Relaxed structures: CaAg

In CaAg, every Ca atom was replaced by Li, Mg or Y. Each began in the structure of CaAg, and the atoms and the lattice relaxed within its symmetry.

LiAg (Cmcm), unstable to distortion according to a learned potential, relaxed in r2SCAN (VASP) (doubtful):
{"group": "Cmcm", "cell": {"a": 2.787, "b": 10.356, "c": 4.593}, "sites": [["Ag", "4c", 0, 0.4207, 0.25], ["Li", "4c", 0, 0.1608, 0.25]]}

LiAg (Cmcm), unstable to distortion according to a learned potential, relaxed in PBEsol (SIESTA):
{"group": "Cmcm", "cell": {"a": 2.765, "b": 10.142, "c": 4.557}, "sites": [["Ag", "4c", 0, 0.4192, 0.25], ["Li", "4c", 0, 0.1587, 0.25]]}

MgAg (Cmcm), unstable to distortion according to a learned potential, relaxed in PBEsol (SIESTA):
{"group": "Cmcm", "cell": {"a": 2.981, "b": 10.708, "c": 4.579}, "sites": [["Ag", "4c", 0, 0.4234, 0.25], ["Mg", "4c", 0, 0.1614, 0.25]]}

YAg (Cmcm), relaxed in PBEsol (SIESTA):
{"group": "Cmcm", "cell": {"a": 3.62, "b": 10.955, "c": 4.722}, "sites": [["Ag", "4c", 0, 0.4211, 0.25], ["Y", "4c", 0, 0.1436, 0.25]]}

YAg (Cmcm), held on the lattice of CaAg, relaxed in r2SCAN (VASP):
{"group": "Cmcm", "cell": {"a": 4.114, "b": 11.314, "c": 4.617}, "sites": [["Ag", "4c", 0, 0.4201, 0.25], ["Y", "4c", 0, 0.1398, 0.25]]}

YAg (Cmcm), held on the lattice of CaAg, relaxed in PBEsol (SIESTA):
{"group": "Cmcm", "cell": {"a": 4.007, "b": 11.133, "c": 4.55}, "sites": [["Ag", "4c", 0, 0.4201, 0.25], ["Y", "4c", 0, 0.1406, 0.25]]}
